Computed properties of Zr5Ru4Ni (P4/mmm)

The starting structure is a calculated one from the Alexandria database (agm003639365).

How was it computed?
We optimised the atoms and lattice with plane-wave r2SCAN in our DFT code, keeping the symmetry. We then ran the hybrid HSE06 (our DFT code) on the result. For comparison we relaxed it with PBEsol (our DFT code).

Computing times, on virtual CPUs of a shared AMD EPYC server
Method | k-points | One run
r2SCAN (our DFT code) | 10×10×2 | 50 s on 1 CPU
r2SCAN (VASP) | 10×10×2 | not given
PBEsol (our DFT code) | 10×10×2 | 38 s on 1 CPU
r2SCAN+rVV10 (our DFT code) | 10×10×2 | 44 s on 1 CPU
HSE06 (our DFT code) | 10×10×2 | 92 s on 6 CPUs
HSE12s (our DFT code) | 10×10×2 | 76 s on 6 CPUs
One run is the wall time to compute the 10-atom cell from scratch, at fixed geometry with those k-points, plus any analysis of its bands, orbitals and charges, which differs between methods.

The properties listed below are for a state with no moment on Ni. HSE06 tends to make a metal's bands too wide and its moments too large, so a GGA is often nearer to measurement. The density of states is a broadened average over interpolated bands, and can be 20% or more from the value at the Fermi level itself.

Where are the atoms?
data_Zr5Ru4Ni
_symmetry_space_group_name_H-M 'P4/mmm'
_symmetry_Int_Tables_number 123
_cell_length_a 3.246
_cell_length_b 3.246
_cell_length_c 16.248
_cell_angle_alpha 90
_cell_angle_beta 90
_cell_angle_gamma 90
loop_
_atom_site_label
_atom_site_fract_x
_atom_site_fract_y
_atom_site_fract_z
Ni1 0.5 0.5 0.5
Zr1 0 0 0
Zr2 0 0 0.2016
Zr3 0 0 0.403
Ru1 0.5 0.5 0.1009
Ru2 0.5 0.5 0.3023

What does the calculation predict?
Property | Method and value
Formation energy (eV/atom) | r2SCAN gives −0.636, PBEsol gives −0.573
Volume per atom (Å³) | r2SCAN gives 17.12, PBEsol gives 16.70
Bulk modulus (GPa) | PBEsol gives 185
Density of states at E_F (states/eV per atom) | r2SCAN gives 0.58, HSE06 gives 0.49, PBEsol gives 0.61
Shear modulus (GPa) | PBEsol gives 69
Debye temperature from elasticity (K) | PBEsol gives 358

It has no band gap in r2SCAN, and the states at the Fermi level are mainly Zr d, Ru d and Ni d. It has none in HSE06 or HSE12s either.

What is known of its stability?
At 0 K, PBEsol finds no imaginary vibration at the zone centre, though the machine-learned potential MACE-MPA-0 finds it unstable, with imaginary vibration in a supercell of 40 atoms (down to 54i cm⁻¹).